Relaxed structures: WRuO4

The outermost plane of O on both faces of a (010) film of WRuO4 was replaced by S or Se. The film has 24 atoms in its cell. They relaxed, at the in-plane lattice that an earlier step gave it.

A (010) film of WRuO4, about 14 Å thick ({110} on the underlying tetragonal axes), relaxed in PBEsol:
24
Lattice="2.774 0 0 0 6.764 0 0 0 26.0973" pbc="T T F"
O 1.387 3.382 6.551
O 0 1.449 7.916
W 0 3.382 7.881
O 0 5.315 7.916
Ru 1.387 0 8.009
O 1.387 3.382 9.31
O 1.387 0 9.948
O 0 1.92 11.326
Ru 1.387 3.382 11.313
O 0 4.844 11.326
W 0 0 11.367
O 1.387 0 12.799
O 1.387 3.382 13.299
W 0 3.382 14.73
Ru 1.387 0 14.785
O 0 1.462 14.771
O 0 5.302 14.771
O 1.387 3.382 16.149
O 1.387 0 16.788
Ru 1.387 3.382 18.088
W 0 0 18.216
O 0 1.933 18.181
O 0 4.831 18.181
O 1.387 0 19.546

A (010) film of WRuO4, about 14 Å thick ({110} on the underlying tetragonal axes), with S for the outermost O, relaxed in PBEsol:
24
Lattice="2.774 0 0 0 6.764 0 0 0 25.9989" pbc="T T F"
S 1.387 3.382 5.888
W 0 3.382 7.826
O 0 1.452 7.886
O 0 5.312 7.886
Ru 1.387 0 7.963
O 1.387 3.382 9.275
O 1.387 0 9.903
W 0 0 11.32
O 0 1.917 11.273
Ru 1.387 3.382 11.253
O 0 4.847 11.273
O 1.387 0 12.752
O 1.387 3.382 13.247
Ru 1.387 0 14.746
O 0 1.465 14.726
W 0 3.382 14.679
O 0 5.299 14.726
O 1.387 3.382 16.096
O 1.387 0 16.724
Ru 1.387 3.382 18.036
O 0 1.93 18.113
O 0 4.834 18.113
W 0 0 18.173
S 1.387 0 20.111

A (010) film of WRuO4, about 14 Å thick ({110} on the underlying tetragonal axes), with Se for the outermost O, relaxed in PBEsol:
24
Lattice="2.774 0 0 0 6.764 0 0 0 25.9989" pbc="T T F"
Se 1.387 3.382 5.675
Ru 1.387 0 7.931
O 0 1.46 7.869
W 0 3.382 7.868
O 0 5.304 7.869
O 1.387 3.382 9.285
O 1.387 0 9.883
W 0 0 11.303
O 0 1.919 11.28
Ru 1.387 3.382 11.278
O 0 4.845 11.28
O 1.387 0 12.734
O 1.387 3.382 13.265
Ru 1.387 0 14.721
O 0 1.463 14.719
W 0 3.382 14.696
O 0 5.301 14.719
O 1.387 3.382 16.116
O 1.387 0 16.714
W 0 0 18.131
O 0 1.922 18.13
Ru 1.387 3.382 18.068
O 0 4.842 18.13
Se 1.387 0 20.324
